Relaxed structures: NpAs2

One point defect at a time was put into NpAs2: As vacancy (5-fold site); As vacancy (8-fold site); Np vacancy. The perfect cell has 24 atoms. In each cell the atoms and the lattice relaxed.

NpAs2 (P4/nmm), spin-polarized, relaxed in PBEsol:
{"group": "P4/nmm", "origin": 2, "cell": {"a": 3.908, "c": 7.89}, "sites": [["As", "2a", 0.25, 0.75, 0], ["As", "2c", 0.25, 0.25, 0.6453], ["Np", "2c", 0.25, 0.25, 0.2857]]}

A neutral As vacancy (5-fold site) in NpAs2 (P4/nmm), 24-atom cell, spin-polarized, relaxed in PBEsol:
{"group": "I4mm", "cell": {"a": 7.783, "c": 15.881}, "sites": [["As", "2a", 0, 0, 0.9267], ["As", "4b", 0, 0.5, 0.428], ["As", "8c", 0.2475, 0.2475, 0.5706], ["As", "8d", 0, 0.2477, 0.2501], ["As", "8d", 0, 0.2519, 0.751], ["Np", "2a", 0, 0, 0.1063], ["Np", "2a", 0, 0, 0.6132], ["Np", "4b", 0, 0.5, 0.1067], ["Np", "8c", 0.2491, 0.2491, 0.3925]]}

A neutral As vacancy (8-fold site) in NpAs2 (P4/nmm), 24-atom cell, spin-polarized, relaxed in PBEsol:
{"group": "I-4m2", "cell": {"a": 7.807, "c": 15.707}, "sites": [["As", "2b", 0, 0, 0.5], ["As", "4f", 0, 0.5, 0.5015], ["As", "8g", 0.2474, 0.2474, 0], ["As", "8i", 0, 0.2455, 0.8254], ["As", "8i", 0, 0.2492, 0.3228], ["Np", "8i", 0, 0.2499, 0.6447], ["Np", "8i", 0, 0.2537, 0.1424]]}

A neutral Np vacancy in NpAs2 (P4/nmm), 24-atom cell, spin-polarized, relaxed in PBEsol:
{"group": "I4mm", "cell": {"a": 7.79, "c": 15.513}, "sites": [["As", "2a", 0, 0, 0.4261], ["As", "2a", 0, 0, 0.9255], ["As", "4b", 0, 0.5, 0.4255], ["As", "8c", 0.2454, 0.2454, 0.5753], ["As", "8d", 0, 0.2488, 0.2514], ["As", "8d", 0, 0.2489, 0.747], ["Np", "2a", 0, 0, 0.106], ["Np", "4b", 0, 0.5, 0.106], ["Np", "8c", 0.2495, 0.2495, 0.8945]]}
